Relaxed structures: Ba2FeNbO6

A uniaxial stress strained Ba2FeNbO6 along [001]. Positive strain is tensile. The atoms and the rest of the lattice relaxed, so that the only stress is the imposed one.

Ba2FeNbO6 (P4/mmm), +1.2% uniaxial strain along [001], spin-polarized, not the ground state, relaxed in r2SCAN:
{"group": "P4/mmm", "cell": {"a": 4.022, "c": 8.367}, "sites": [["Ba", "2h", 0.5, 0.5, 0.2708], ["Fe", "1b", 0, 0, 0.5], ["Nb", "1a", 0, 0, 0], ["O", "2e", 0, 0.5, 0.5], ["O", "2f", 0, 0.5, 0], ["O", "2g", 0, 0, 0.2352]]}

Ba2FeNbO6 (P4/mmm), +1.2% uniaxial strain along [001], spin-polarized, not the ground state, relaxed in PBEsol:
{"group": "P4/mmm", "cell": {"a": 3.974, "c": 8.302}, "sites": [["Ba", "2h", 0.5, 0.5, 0.2712], ["Fe", "1b", 0, 0, 0.5], ["Nb", "1a", 0, 0, 0], ["O", "2e", 0, 0.5, 0.5], ["O", "2f", 0, 0.5, 0], ["O", "2g", 0, 0, 0.2372]]}

Ba2FeNbO6 (P4/mmm), +2.4% uniaxial strain along [001], spin-polarized, not the ground state, relaxed in r2SCAN:
{"group": "P4/mmm", "cell": {"a": 4.012, "c": 8.466}, "sites": [["Ba", "2h", 0.5, 0.5, 0.2709], ["Fe", "1b", 0, 0, 0.5], ["Nb", "1a", 0, 0, 0], ["O", "2e", 0, 0.5, 0.5], ["O", "2f", 0, 0.5, 0], ["O", "2g", 0, 0, 0.2334]]}

Ba2FeNbO6 (P4/mmm), +2.4% uniaxial strain along [001], spin-polarized, not the ground state, relaxed in PBEsol:
{"group": "P4/mmm", "cell": {"a": 3.963, "c": 8.4}, "sites": [["Ba", "2h", 0.5, 0.5, 0.2712], ["Fe", "1b", 0, 0, 0.5], ["Nb", "1a", 0, 0, 0], ["O", "2e", 0, 0.5, 0.5], ["O", "2f", 0, 0.5, 0], ["O", "2g", 0, 0, 0.2353]]}

Ba2FeNbO6 (P4/mmm), +3.6% uniaxial strain along [001], spin-polarized, not the ground state, relaxed in r2SCAN:
{"group": "P4/mmm", "cell": {"a": 4.002, "c": 8.566}, "sites": [["Ba", "2h", 0.5, 0.5, 0.271], ["Fe", "1b", 0, 0, 0.5], ["Nb", "1a", 0, 0, 0], ["O", "2e", 0, 0.5, 0.5], ["O", "2f", 0, 0.5, 0], ["O", "2g", 0, 0, 0.2314]]}

Ba2FeNbO6 (P4/mmm), +3.6% uniaxial strain along [001], spin-polarized, not the ground state, relaxed in PBEsol:
{"group": "P4/mmm", "cell": {"a": 3.954, "c": 8.499}, "sites": [["Ba", "2h", 0.5, 0.5, 0.2713], ["Fe", "1b", 0, 0, 0.5], ["Nb", "1a", 0, 0, 0], ["O", "2e", 0, 0.5, 0.5], ["O", "2f", 0, 0.5, 0], ["O", "2g", 0, 0, 0.2332]]}

Ba2FeNbO6 (P4/mmm), +3.6% uniaxial strain along [001], other dimensions held, spin-polarized, not the ground state, relaxed in r2SCAN:
{"group": "P4/mmm", "cell": {"a": 4.033, "c": 8.566}, "sites": [["Ba", "2h", 0.5, 0.5, 0.271], ["Fe", "1b", 0, 0, 0.5], ["Nb", "1a", 0, 0, 0], ["O", "2e", 0, 0.5, 0.5], ["O", "2f", 0, 0.5, 0], ["O", "2g", 0, 0, 0.2312]]}

Ba2FeNbO6 (P4/mmm), +3.6% uniaxial strain along [001], other dimensions held, spin-polarized, not the ground state, relaxed in PBEsol:
{"group": "P4/mmm", "cell": {"a": 3.985, "c": 8.499}, "sites": [["Ba", "2h", 0.5, 0.5, 0.2713], ["Fe", "1b", 0, 0, 0.5], ["Nb", "1a", 0, 0, 0], ["O", "2e", 0, 0.5, 0.5], ["O", "2f", 0, 0.5, 0], ["O", "2g", 0, 0, 0.2329]]}
